Relaxed structures: CaAgSb

Biaxial strain was applied to CaAgSb in the (001) plane. Positive strain is tensile. The atoms and the rest of the lattice relaxed, so that the only stress is the imposed one.

CaAgSb (Pnma), relaxed in HSE06 (VASP):
{"group": "Pnma", "cell": {"a": 7.726, "b": 4.602, "c": 8.498}, "sites": [["Ag", "4c", 0.1396, 0.25, 0.437], ["Ca", "4c", 0.0221, 0.25, 0.808], ["Sb", "4c", 0.2424, 0.75, 0.6162]]}

CaAgSb (Pnma), relaxed in PBEsol (GPAW):
{"group": "Pnma", "cell": {"a": 7.58, "b": 4.56, "c": 8.314}, "sites": [["Ag", "4c", 0.1437, 0.25, 0.435], ["Ca", "4c", 0.0174, 0.25, 0.8054], ["Sb", "4c", 0.2397, 0.75, 0.6129]]}

CaAgSb (Pnma), relaxed in r2SCAN (VASP):
{"group": "Pnma", "cell": {"a": 7.72, "b": 4.6, "c": 8.456}, "sites": [["Ag", "4c", 0.1401, 0.25, 0.4358], ["Ca", "4c", 0.0209, 0.25, 0.8062], ["Sb", "4c", 0.2423, 0.75, 0.6145]]}

CaAgSb (Pnma), relaxed in optB88-vdW (VASP):
{"group": "Pnma", "cell": {"a": 7.689, "b": 4.591, "c": 8.511}, "sites": [["Ag", "4c", 0.1363, 0.25, 0.4378], ["Ca", "4c", 0.0246, 0.25, 0.8069], ["Sb", "4c", 0.2474, 0.75, 0.6168]]}

CaAgSb (Pnma), relaxed in r2SCAN+D4+SOC (our DFT code):
{"group": "Pnma", "cell": {"a": 7.665, "b": 4.571, "c": 8.432}, "sites": [["Ag", "4c", 0.1381, 0.25, 0.4369], ["Ca", "4c", 0.0221, 0.25, 0.8069], ["Sb", "4c", 0.244, 0.75, 0.6157]]}

CaAgSb (Pnma), +0.5% biaxial strain in the (001) plane, relaxed in HSE06 (VASP):
{"group": "Pnma", "cell": {"a": 7.765, "b": 4.625, "c": 8.463}, "sites": [["Ag", "4c", 0.1409, 0.25, 0.4363], ["Ca", "4c", 0.0205, 0.25, 0.807], ["Sb", "4c", 0.2415, 0.75, 0.6148]]}

CaAgSb (Pnma), +0.5% biaxial strain in the (001) plane, relaxed in PBEsol (GPAW):
{"group": "Pnma", "cell": {"a": 7.617, "b": 4.583, "c": 8.278}, "sites": [["Ag", "4c", 0.1452, 0.25, 0.4343], ["Ca", "4c", 0.0156, 0.25, 0.8044], ["Sb", "4c", 0.2385, 0.75, 0.6115]]}

CaAgSb (Pnma), +0.5% biaxial strain in the (001) plane, relaxed in r2SCAN (VASP):
{"group": "Pnma", "cell": {"a": 7.757, "b": 4.623, "c": 8.419}, "sites": [["Ag", "4c", 0.1423, 0.25, 0.4348], ["Ca", "4c", 0.0189, 0.25, 0.8049], ["Sb", "4c", 0.2412, 0.75, 0.6128]]}

CaAgSb (Pnma), +0.5% biaxial strain in the (001) plane, relaxed in r2SCAN+D4+SOC (our DFT code):
{"group": "Pnma", "cell": {"a": 7.703, "b": 4.594, "c": 8.395}, "sites": [["Ag", "4c", 0.1398, 0.25, 0.4361], ["Ca", "4c", 0.0202, 0.25, 0.8058], ["Sb", "4c", 0.2428, 0.75, 0.6142]]}

CaAgSb (Pnma), +1% biaxial strain in the (001) plane, relaxed in HSE06 (VASP):
{"group": "Pnma", "cell": {"a": 7.804, "b": 4.648, "c": 8.427}, "sites": [["Ag", "4c", 0.1426, 0.25, 0.4355], ["Ca", "4c", 0.0188, 0.25, 0.8059], ["Sb", "4c", 0.2405, 0.75, 0.6133]]}

CaAgSb (Pnma), +1% biaxial strain in the (001) plane, relaxed in PBEsol (GPAW):
{"group": "Pnma", "cell": {"a": 7.655, "b": 4.606, "c": 8.241}, "sites": [["Ag", "4c", 0.147, 0.25, 0.4334], ["Ca", "4c", 0.0138, 0.25, 0.8033], ["Sb", "4c", 0.2372, 0.75, 0.6099]]}

CaAgSb (Pnma), +1% biaxial strain in the (001) plane, relaxed in r2SCAN (VASP):
{"group": "Pnma", "cell": {"a": 7.795, "b": 4.646, "c": 8.379}, "sites": [["Ag", "4c", 0.1449, 0.25, 0.4336], ["Ca", "4c", 0.0169, 0.25, 0.8034], ["Sb", "4c", 0.2399, 0.75, 0.6108]]}

CaAgSb (Pnma), +1% biaxial strain in the (001) plane, relaxed in r2SCAN+D4+SOC (our DFT code):
{"group": "Pnma", "cell": {"a": 7.741, "b": 4.617, "c": 8.358}, "sites": [["Ag", "4c", 0.1417, 0.25, 0.4352], ["Ca", "4c", 0.0182, 0.25, 0.8046], ["Sb", "4c", 0.2417, 0.75, 0.6125]]}

CaAgSb (Pnma), +1.5% biaxial strain in the (001) plane, relaxed in HSE06 (VASP):
{"group": "Pnma", "cell": {"a": 7.842, "b": 4.671, "c": 8.39}, "sites": [["Ag", "4c", 0.1449, 0.25, 0.4345], ["Ca", "4c", 0.0171, 0.25, 0.8046], ["Sb", "4c", 0.2394, 0.75, 0.6115]]}

CaAgSb (Pnma), +1.5% biaxial strain in the (001) plane, relaxed in PBEsol (GPAW):
{"group": "Pnma", "cell": {"a": 7.693, "b": 4.629, "c": 8.205}, "sites": [["Ag", "4c", 0.1489, 0.25, 0.4324], ["Ca", "4c", 0.012, 0.25, 0.8021], ["Sb", "4c", 0.236, 0.75, 0.6082]]}

CaAgSb (Pnma), +1.5% biaxial strain in the (001) plane, relaxed in r2SCAN (VASP):
{"group": "Pnma", "cell": {"a": 7.834, "b": 4.669, "c": 8.339}, "sites": [["Ag", "4c", 0.1481, 0.25, 0.4323], ["Ca", "4c", 0.0149, 0.25, 0.8018], ["Sb", "4c", 0.2386, 0.75, 0.6086]]}

CaAgSb (Pnma), +1.5% biaxial strain in the (001) plane, relaxed in optB88-vdW (VASP):
{"group": "Pnma", "cell": {"a": 7.805, "b": 4.659, "c": 8.399}, "sites": [["Ag", "4c", 0.1406, 0.25, 0.4357], ["Ca", "4c", 0.0189, 0.25, 0.8039], ["Sb", "4c", 0.2443, 0.75, 0.6126]]}

CaAgSb (Pnma), +1.5% biaxial strain in the (001) plane, relaxed in r2SCAN+D4+SOC (our DFT code):
{"group": "Pnma", "cell": {"a": 7.78, "b": 4.639, "c": 8.319}, "sites": [["Ag", "4c", 0.1442, 0.25, 0.4341], ["Ca", "4c", 0.0162, 0.25, 0.8033], ["Sb", "4c", 0.2404, 0.75, 0.6106]]}

CaAgSb (Pnma), +1.5% biaxial strain in the (001) plane, other dimensions held, relaxed in HSE06 (VASP):
{"group": "Pnma", "cell": {"a": 7.842, "b": 4.671, "c": 8.499}, "sites": [["Ag", "4c", 0.142, 0.25, 0.4357], ["Ca", "4c", 0.0197, 0.25, 0.8062], ["Sb", "4c", 0.2406, 0.75, 0.6137]]}

CaAgSb (Pnma), +1.5% biaxial strain in the (001) plane, other dimensions held, relaxed in PBEsol (GPAW):
{"group": "Pnma", "cell": {"a": 7.693, "b": 4.629, "c": 8.314}, "sites": [["Ag", "4c", 0.1467, 0.25, 0.4331], ["Ca", "4c", 0.0144, 0.25, 0.8033], ["Sb", "4c", 0.2371, 0.75, 0.61]]}

CaAgSb (Pnma), +1.5% biaxial strain in the (001) plane, other dimensions held, relaxed in r2SCAN (VASP):
{"group": "Pnma", "cell": {"a": 7.834, "b": 4.669, "c": 8.458}, "sites": [["Ag", "4c", 0.1438, 0.25, 0.4339], ["Ca", "4c", 0.018, 0.25, 0.8038], ["Sb", "4c", 0.2401, 0.75, 0.6114]]}

CaAgSb (Pnma), +1.5% biaxial strain in the (001) plane, other dimensions held, relaxed in r2SCAN+D4+SOC (our DFT code):
{"group": "Pnma", "cell": {"a": 7.78, "b": 4.639, "c": 8.432}, "sites": [["Ag", "4c", 0.1409, 0.25, 0.4353], ["Ca", "4c", 0.0193, 0.25, 0.8049], ["Sb", "4c", 0.2418, 0.75, 0.613]]}
